In6AlAs6Bi (R3m)

This crystal was modelled from In6AlAs6Sb (R3m; itself made from InAs by substitution) by replacing Sb by Bi.

How was it computed?
r2SCAN: meta-GGA DFT (VASP), gave the structure
PBEsol: plane-wave DFT (VASP), relaxed for itself
SevenNet-l3i5: machine-learned potential, relaxed for itself
SOGGA: plane-wave DFT (VASP), relaxed for itself

Computing times, on virtual CPUs of a shared Intel Xeon server
Method | k-points | One run
r2SCAN (VASP) | 7×7×7 | 2.5 min on 16 CPUs
PBEsol (VASP) | 7×7×7 | 2.9 min on 6 CPUs
SOGGA (VASP) | 7×7×7 | 2.6 min on 6 CPUs
HSE06 (VASP) | 4×4×4 | 81 min on 16 CPUs
SevenNet-l3i5 | n/a | 1.1 s on 1 CPU
One run is the wall time to compute the 14-atom cell from scratch, at fixed geometry with those k-points, plus any analysis of its bands, orbitals and charges, which differs between methods. Semilocal runs correct the energies, forces and stresses of HSE06 (VASP) for a coarse k-mesh, and a single run's time leaves them out.

SOGGA is a GGA for solids, which keeps the gradient expansion to second order.

Where are the atoms?
data_In6AlAs6Bi
_symmetry_space_group_name_H-M 'R3m'
_symmetry_Int_Tables_number 160
_cell_length_a 4.333
_cell_length_b 4.333
_cell_length_c 74.858
_cell_angle_alpha 90
_cell_angle_beta 90
_cell_angle_gamma 120
loop_
_atom_site_label
_atom_site_fract_x
_atom_site_fract_y
_atom_site_fract_z
Al1 0 0 0.8967
As1 0 0 0.9999
As2 0 0 0.2862
As3 0 0 0.5721
As4 0 0 0.1412
As5 0 0 0.4274
As6 0 0 0.7137
In1 0 0 0.3216
In2 0 0 0.6079
In3 0 0 0.1762
In4 0 0 0.4627
In5 0 0 0.749
In6 0 0 0.0353
Bi1 0 0 0.86

What does the calculation predict?
Property | Method and value
Formation energy (eV/atom) | r2SCAN gives −0.326, PBEsol gives −0.145, SevenNet-l3i5 gives −0.184, SOGGA gives −0.093
Volume per atom (Å³) | r2SCAN gives 28.97, PBEsol gives 28.70, SevenNet-l3i5 gives 30.26, SOGGA gives 28.38
Bulk modulus (GPa) | SevenNet-l3i5 gives 47

It has no band gap in r2SCAN. The tight-binding model GFN1-xTB has no result, as it failed a test of convergence.

What is known of its stability?
At 0 K, SevenNet-l3i5 finds a vibration that is very soft or unstable.